Ga3Sb3N2P4 (Cm)

This crystal was built from Ga3Al3N2P4 (Cm; itself made from GaP by substitution) by replacing Al by Sb.

Structure relaxed by LDA in the program VASP.

Computing times, on virtual CPUs of a shared server
Method | k-points | One run
LDA (VASP) | 9×9×4 | 3.1 min on 6 CPUs
SCAN (VASP) | 9×9×4 | 5.3 min on 12 CPUs
HSE06 (VASP) | 5×5×2 | 20 min on 16 CPUs
One run is the wall time to compute the 12-atom cell from scratch, at fixed geometry with those k-points, plus any analysis of its bands, orbitals and charges, which differs between methods.

An atom moved by 1.0 Å as the cell relaxed, so its bonds may not be those that it was built with. The cell's proportions changed by 24% as it relaxed. A machine-learned potential finds that this structure, once disturbed, distorts and gains at least 50 meV per atom. The density of states is a broadened average over interpolated bands, and can be 20% or more from the value at the Fermi level itself. The formation energy's elemental references include orthorhombic P.

The crystal is monoclinic (Cm). Its primitive cell in extended XYZ format, in Å:
12
Lattice="0 0 -3.3776 2.1899 -6.6985 1.6888 -10.0546 0.0268 0" pbc="T T T"
N -6.686 -4.44 -1.689
N -4.862 -2.462 0
Sb -2.507 -2.394 0
Sb -0.484 -5.81 0
Sb -5.617 -0.517 0
P 0.246 -3.383 0
P -0.56 -0.474 -1.689
P -2.802 -4.259 -1.689
P -7.467 -0.801 -1.689
Ga -8.212 -3.153 -1.689
Ga -5.033 -3.447 -1.689
Ga -6.842 -5.508 0

Property | LDA
Formation energy (eV/atom) | 0.005
Volume per atom (Å³) | 18.94
Density of states within 0.4 eV of E_F (states/eV per atom) | 0.17

It has no band gap in LDA, and the states at the Fermi level are mainly P p and Sb p. Local-orbital PBE in the program SIESTA disagrees on the volume per atom, giving 21.03 Å³. The machine-learned potential SevenNet-0 has no result, as it relaxes the crystal to another structure.